Monoclinic Cd2Sn2Bi3Sb from first principles

Cd2Sn2Bi3Sb was built from CdSnBi2 (I-42d) by replacing 25% of the Bi by Sb in an ordered pattern.

r2SCAN: meta-GGA DFT (VASP), gave the structure
PBEsol: plane-wave DFT (VASP), relaxed for itself
PET-MAD-S 1.6: machine-learned potential, relaxed for itself
BEEF-vdW: plane-wave DFT (VASP), at the r2SCAN geometry

Computing times, on virtual CPUs of a shared Intel Xeon server
Method | k-points | One run
r2SCAN (VASP) | 8×8×8 | not given
r2SCAN (GPAW) | 8×8×8 | 38 min on 8 CPUs
PBEsol (VASP) | 8×8×8 | not given
BEEF-vdW (VASP) | 8×8×8 | not given
PET-MAD-S 1.6 | n/a | under 1 s on 1 CPU
One run is the wall time to compute the 8-atom cell from scratch, at fixed geometry with those k-points, plus any analysis of its bands, orbitals and charges, which differs between methods.

BEEF-vdW is a GGA with nonlocal correlation for dispersion forces, fitted with surface chemistry in mind. The density of states is a broadened average over interpolated bands, and can be 20% or more from the value at the Fermi level itself.

The crystal is monoclinic (C2). Its primitive cell in JSON:
{"lattice_angstrom": [[-3.3224, 3.3674, 6.6267], [3.3603, -3.3674, 6.6458], [3.3224, 3.3674, -6.6267]], "species": ["Cd", "Cd", "Sn", "Sn", "Sb", "Bi", "Bi", "Bi"], "fractional": [[0.7537, 0.2797, 0.5217], [0.9921, 0.9703, 0.974], [0.2507, 0.7537, 0.5059], [0.5023, 0.4963, 0.997], [0.6118, 0.625, 0.4868], [0.389, 0.8863, 0.0206], [0.1163, 0.125, 0.4913], [0.8842, 0.3637, 0.0027]]}

Property | Method and value
Formation energy (eV/atom) | r2SCAN gives 0.013, PBEsol gives 0.085, PET-MAD-S 1.6 gives 0.005
Volume per atom (Å³) | r2SCAN gives 37.33, PBEsol gives 36.51, PET-MAD-S 1.6 gives 37.32
Bulk modulus (GPa) | PET-MAD-S 1.6 gives 38
Density of states within 0.4 eV of E_F (states/eV per atom) | r2SCAN gives 0.09, PBEsol gives 0.14, BEEF-vdW gives 0.14

It has no band gap in r2SCAN.

At 0 K, PET-MAD-S 1.6 finds no imaginary vibration in a supercell of 64 atoms.